AuBiS4 (P2/m)

AuBiS4 was derived from AuBiTe4 (Pc; itself made from AuTe2 by substitution) by replacing Te by S.

Structure relaxed by PBEsol in the program GPAW. Relaxed separately: the machine-learned potential SevenNet-l3i5.

Computing times, on virtual CPUs of a shared server
Method | k-points | One run
PBEsol (GPAW) | 8×11×6 | 3.2 min on 6 CPUs
SevenNet-l3i5 | n/a | under 1 s on 1 CPU
One run is the wall time to compute the 6-atom cell from scratch, at fixed geometry with those k-points, plus any analysis of its bands, orbitals and charges, which differs between methods.

The formation energy's elemental references include the S8 molecule.

data_AuBiS4
_symmetry_space_group_name_H-M 'P2/m'
_symmetry_Int_Tables_number 10
_cell_length_a 5.181
_cell_length_b 3.742
_cell_length_c 7.059
_cell_angle_alpha 90
_cell_angle_beta 91.56
_cell_angle_gamma 90
loop_
_atom_site_label
_atom_site_fract_x
_atom_site_fract_y
_atom_site_fract_z
S1 0.6169 0.5 0.3829
S2 0.2246 0 0.1421
Au1 0 0.5 0
Bi1 0 0 0.5

Bi has 6 S at 2.81 to 2.83 Å; Au has 4 S at 2.41 Å.

Property | Method and value
Formation energy (eV/atom) | PBEsol gives −0.102, SevenNet-l3i5 gives −0.088
Volume per atom (Å³) | PBEsol gives 22.80, SevenNet-l3i5 gives 24.86
Bulk modulus (GPa) | SevenNet-l3i5 gives 18

It has no band gap in PBEsol.

At 0 K, SevenNet-l3i5 finds no imaginary vibration in a supercell of 24 atoms.